Relaxed structures: Zr4C2SbS

In Zr4C2SbS, one Zr atom in 16 (site 1 of 2) was replaced by Sc or Hf. All runs used one cell of 32 atoms, in which the atoms and the lattice relaxed.

Zr4C2SbS (P-6m2), relaxed in r2SCAN+rVV10+SOC:
{"group": "P-6m2", "cell": {"a": 3.429, "c": 13.068}, "sites": [["C", "2i", "2/3", "1/3", 0.2675], ["S", "1d", "1/3", "2/3", 0.5], ["Sb", "1a", 0, 0, 0], ["Zr", "2g", 0, 0, 0.361], ["Zr", "2h", "1/3", "2/3", 0.1736]]}

Zr4C2SbS (P-6m2), relaxed in HSE06:
{"group": "P-6m2", "cell": {"a": 3.414, "c": 13.075}, "sites": [["C", "2i", "2/3", "1/3", 0.2678], ["S", "1d", "1/3", "2/3", 0.5], ["Sb", "1a", 0, 0, 0], ["Zr", "2g", 0, 0, 0.3609], ["Zr", "2h", "1/3", "2/3", 0.1745]]}

Sc substituting for Zr (site 1 of 2) in Zr4C2SbS (P-6m2), 1 in 16, relaxed in r2SCAN:
{"group": "P3m1", "cell": {"a": 6.876, "c": 13.092}, "sites": [["C", "1b", "1/3", "2/3", 0.2685], ["C", "1b", "1/3", "2/3", 0.732], ["C", "3d", 0.3333, "1/6", 0.7318], ["C", "3d", 0.334, 0.167, 0.2682], ["S", "1c", "2/3", "1/3", 0.4998], ["S", "3d", 0.1664, 0.3327, 0.4999], ["Sb", "1a", 0, 0, 0.9998], ["Sb", "3d", 0.001, 0.5005, 0.0002], ["Sc", "1a", 0, 0, 0.3631], ["Zr", "1a", 0, 0, 0.6387], ["Zr", "1c", "2/3", "1/3", 0.1725], ["Zr", "1c", "2/3", "1/3", 0.8257], ["Zr", "3d", 0.0003, 0.5002, 0.6388], ["Zr", "3d", 0.166, 0.332, 0.1748], ["Zr", "3d", 0.1666, 0.3332, 0.8257], ["Zr", "3d", 0.5007, 0.0014, 0.3607]]}

Sc substituting for Zr (site 1 of 2) in Zr4C2SbS (P-6m2), 1 in 16, relaxed in PBEsol:
{"group": "P3m1", "cell": {"a": 6.78, "c": 13.048}, "sites": [["C", "1b", "1/3", "2/3", 0.2686], ["C", "1b", "1/3", "2/3", 0.7317], ["C", "3d", 0.3334, 0.1667, 0.7316], ["C", "3d", 0.3337, 0.1669, 0.2685], ["S", "1c", "2/3", "1/3", 0.4998], ["S", "3d", 0.1662, 0.3324, 0.4997], ["Sb", "1a", 0, 0, 0.9999], ["Sb", "3d", 0.0008, 0.5004, 0.0003], ["Sc", "1a", 0, 0, 0.3643], ["Zr", "1a", 0, 0, 0.637], ["Zr", "1c", "2/3", "1/3", 0.1734], ["Zr", "1c", "2/3", "1/3", 0.8252], ["Zr", "3d", 0.0003, 0.5002, 0.637], ["Zr", "3d", 0.1661, 0.3322, 0.1754], ["Zr", "3d", 0.1666, 0.3333, 0.8252], ["Zr", "3d", 0.5006, 0.0011, 0.3624]]}

Sc substituting for Zr (site 1 of 2) in Zr4C2SbS (P-6m2), 1 in 16, relaxed in r2SCAN+rVV10+SOC:
{"group": "P3m1", "cell": {"a": 6.857, "c": 13.059}, "sites": [["C", "1b", "1/3", "2/3", 0.2683], ["C", "1b", "1/3", "2/3", 0.7321], ["C", "3d", 0.3334, 0.1667, 0.7319], ["C", "3d", 0.3339, 0.1669, 0.2681], ["S", "1c", "2/3", "1/3", 0.4998], ["S", "3d", 0.1663, 0.3326, 0.4998], ["Sb", "1a", 0, 0, 0.9998], ["Sb", "3d", 0.001, 0.5005, 0.0002], ["Sc", "1a", 0, 0, 0.3632], ["Zr", "1a", 0, 0, 0.6385], ["Zr", "1c", "2/3", "1/3", 0.1722], ["Zr", "1c", "2/3", "1/3", 0.8261], ["Zr", "3d", 0.0003, 0.5002, 0.6386], ["Zr", "3d", 0.166, 0.332, 0.1744], ["Zr", "3d", 0.1666, 0.3332, 0.8261], ["Zr", "3d", 0.5007, 0.0013, 0.3609]]}

Sc substituting for Zr (site 1 of 2) in Zr4C2SbS (P-6m2), 1 in 16, relaxed in HSE06:
{"group": "P3m1", "cell": {"a": 6.831, "c": 13.057}, "sites": [["C", "1b", "1/3", "2/3", 0.2685], ["C", "1b", "1/3", "2/3", 0.7319], ["C", "3d", 0.3333, 0.1666, 0.7317], ["C", "3d", 0.3339, 0.167, 0.2683], ["S", "1c", "2/3", "1/3", 0.4998], ["S", "3d", 0.1664, 0.3329, 0.4999], ["Sb", "1a", 0, 0, 0.9998], ["Sb", "3d", 0.0011, 0.5006, 0.0002], ["Sc", "1a", 0, 0, 0.3631], ["Zr", "1a", 0, 0, 0.6387], ["Zr", "1c", "2/3", "1/3", 0.1728], ["Zr", "1c", "2/3", "1/3", 0.8253], ["Zr", "3d", 0.0003, 0.5002, 0.6387], ["Zr", "3d", 0.1661, 0.3323, 0.175], ["Zr", "3d", 0.1666, 0.3332, 0.8254], ["Zr", "3d", 0.5006, 0.0013, 0.3608]]}

Hf substituting for Zr (site 1 of 2) in Zr4C2SbS (P-6m2), 1 in 16, relaxed in r2SCAN:
{"group": "P3m1", "cell": {"a": 6.871, "c": 13.092}, "sites": [["C", "1b", "1/3", "2/3", 0.2679], ["C", "1b", "1/3", "2/3", 0.7319], ["C", "3d", 0.3297, 0.1649, 0.2691], ["C", "3d", 0.3335, 0.1667, 0.7321], ["Hf", "1a", 0, 0, 0.3598], ["S", "1c", "2/3", "1/3", 0.5], ["S", "3d", 0.1657, 0.3314, 0.4989], ["Sb", "1a", 0, 0, 0], ["Sb", "3d", 0.5003, 0.0005, 0.0002], ["Zr", "1a", 0, 0, 0.6392], ["Zr", "1c", "2/3", "1/3", 0.1749], ["Zr", "1c", "2/3", "1/3", 0.8258], ["Zr", "3d", 0, 0.5, 0.361], ["Zr", "3d", 0.1667, 0.3334, 0.8259], ["Zr", "3d", 0.1668, 0.3337, 0.1741], ["Zr", "3d", 0.5001, 0.0002, 0.639]]}

Hf substituting for Zr (site 1 of 2) in Zr4C2SbS (P-6m2), 1 in 16, relaxed in PBEsol:
{"group": "P3m1", "cell": {"a": 6.772, "c": 13.063}, "sites": [["C", "1b", "1/3", "2/3", 0.2681], ["C", "1b", "1/3", "2/3", 0.7318], ["C", "3d", 0.3306, 0.1653, 0.2691], ["C", "3d", 0.3335, 0.1667, 0.7319], ["Hf", "1a", 0, 0, 0.3617], ["S", "1c", "2/3", "1/3", 0.5], ["S", "3d", 0.1658, 0.3315, 0.4991], ["Sb", "1a", 0, 0, 0], ["Sb", "3d", 0.5002, 0.0004, 0.0002], ["Zr", "1a", 0, 0, 0.6373], ["Zr", "1c", "2/3", "1/3", 0.1756], ["Zr", "1c", "2/3", "1/3", 0.8251], ["Zr", "3d", 0.0001, 0.5001, 0.3628], ["Zr", "3d", 0.1667, 0.3333, 0.8252], ["Zr", "3d", 0.1668, 0.3335, 0.1748], ["Zr", "3d", 0.5001, 0.0002, 0.637]]}

Hf substituting for Zr (site 1 of 2) in Zr4C2SbS (P-6m2), 1 in 16, relaxed in r2SCAN+rVV10+SOC:
{"group": "P3m1", "cell": {"a": 6.852, "c": 13.057}, "sites": [["C", "1b", "1/3", "2/3", 0.2678], ["C", "1b", "1/3", "2/3", 0.7321], ["C", "3d", 0.3297, 0.1648, 0.269], ["C", "3d", 0.3335, 0.1667, 0.7322], ["Hf", "1a", 0, 0, 0.36], ["S", "1c", "2/3", "1/3", 0.5], ["S", "3d", 0.1656, 0.3313, 0.4989], ["Sb", "1a", 0, 0, 0], ["Sb", "3d", 0.5003, 0.0006, 0.0002], ["Zr", "1a", 0, 0, 0.6389], ["Zr", "1c", "2/3", "1/3", 0.1745], ["Zr", "1c", "2/3", "1/3", 0.8263], ["Zr", "3d", 0, 0.5, 0.3611], ["Zr", "3d", 0.1667, 0.3333, 0.8263], ["Zr", "3d", 0.1668, 0.3336, 0.1737], ["Zr", "3d", 0.5001, 0.0001, 0.6387]]}

Hf substituting for Zr (site 1 of 2) in Zr4C2SbS (P-6m2), 1 in 16, relaxed in HSE06:
{"group": "P3m1", "cell": {"a": 6.825, "c": 13.068}, "sites": [["C", "1b", "1/3", "2/3", 0.2679], ["C", "1b", "1/3", "2/3", 0.7319], ["C", "3d", 0.3307, 0.1654, 0.2689], ["C", "3d", 0.3334, 0.1667, 0.732], ["Hf", "1a", 0, 0, 0.3602], ["S", "1c", "2/3", "1/3", 0.5], ["S", "3d", 0.166, 0.3319, 0.4992], ["Sb", "1a", 0, 0, 0], ["Sb", "3d", 0.5002, 0.0004, 0.0001], ["Zr", "1a", 0, 0, 0.6391], ["Zr", "1c", "2/3", "1/3", 0.1752], ["Zr", "1c", "2/3", "1/3", 0.8253], ["Zr", "3d", 0.0001, 0.5001, 0.361], ["Zr", "3d", 0.1667, 0.3333, 0.8254], ["Zr", "3d", 0.1668, 0.3337, 0.1746], ["Zr", "3d", 0.5001, 0.0002, 0.6389]]}
